Relaxed structures: MgTi2O4

In MgTi2O4, every Ti atom was replaced by V, Mn or Ni. Each began in the structure of MgTi2O4, and the atoms and the lattice relaxed within its symmetry.

MgV2O4 (Cmcm), spin-polarized, relaxed in r2SCAN (VASP):
{"group": "Cmcm", "cell": {"a": 2.836, "b": 9.597, "c": 9.846}, "sites": [["Mg", "4c", 0, 0.1169, 0.75], ["O", "4a", 0, 0, 0], ["O", "4c", 0, 0.4625, 0.75], ["O", "8f", 0, 0.2735, 0.1162], ["V", "8f", 0, 0.3682, 0.5744]]}

MgMn2O4 (Cmcm), spin-polarized, unstable to distortion according to a learned potential, relaxed in r2SCAN (VASP):
{"group": "Cmcm", "cell": {"a": 2.918, "b": 9.669, "c": 9.539}, "sites": [["Mg", "4c", 0, 0.1095, 0.75], ["Mn", "8f", 0, 0.367, 0.5715], ["O", "4a", 0, 0, 0], ["O", "4c", 0, 0.4584, 0.75], ["O", "8f", 0, 0.2787, 0.1138]]}

MgMn2O4 (Cmcm), spin-polarized, unstable to distortion according to a learned potential, relaxed in PBEsol (VASP):
{"group": "Cmcm", "cell": {"a": 2.883, "b": 9.53, "c": 9.469}, "sites": [["Mg", "4c", 0, 0.112, 0.75], ["Mn", "8f", 0, 0.3688, 0.5698], ["O", "4a", 0, 0, 0], ["O", "4c", 0, 0.4569, 0.75], ["O", "8f", 0, 0.2785, 0.1137]]}

MgNi2O4 (Cmcm), spin-polarized, relaxed in r2SCAN (VASP):
{"group": "Cmcm", "cell": {"a": 2.851, "b": 9.319, "c": 9.275}, "sites": [["Mg", "4c", 0, 0.1087, 0.75], ["Ni", "8f", 0, 0.3653, 0.5704], ["O", "4a", 0, 0, 0], ["O", "4c", 0, 0.4567, 0.75], ["O", "8f", 0, 0.2747, 0.1125]]}

MgNi2O4 (Cmcm), spin-polarized, relaxed in PBEsol (VASP):
{"group": "Cmcm", "cell": {"a": 2.861, "b": 9.272, "c": 9.216}, "sites": [["Mg", "4c", 0, 0.1082, 0.75], ["Ni", "8f", 0, 0.3655, 0.5705], ["O", "4a", 0, 0, 0], ["O", "4c", 0, 0.4565, 0.75], ["O", "8f", 0, 0.2737, 0.1117]]}

MgNi2O4 (Cmcm), held on the lattice of MgTi2O4, spin-polarized, relaxed in r2SCAN (VASP):
{"group": "Cmcm", "cell": {"a": 2.879, "b": 9.579, "c": 9.92}, "sites": [["Mg", "4c", 0, 0.1056, 0.75], ["Ni", "8f", 0, 0.3649, 0.5699], ["O", "4a", 0, 0, 0], ["O", "4c", 0, 0.4544, 0.75], ["O", "8f", 0, 0.2737, 0.1082]]}

MgNi2O4 (Cmcm), held on the lattice of MgTi2O4, spin-polarized, relaxed in PBEsol (VASP):
{"group": "Cmcm", "cell": {"a": 2.864, "b": 9.518, "c": 9.904}, "sites": [["Mg", "4c", 0, 0.1043, 0.75], ["Ni", "8f", 0, 0.3647, 0.5703], ["O", "4a", 0, 0, 0], ["O", "4c", 0, 0.453, 0.75], ["O", "8f", 0, 0.2733, 0.107]]}
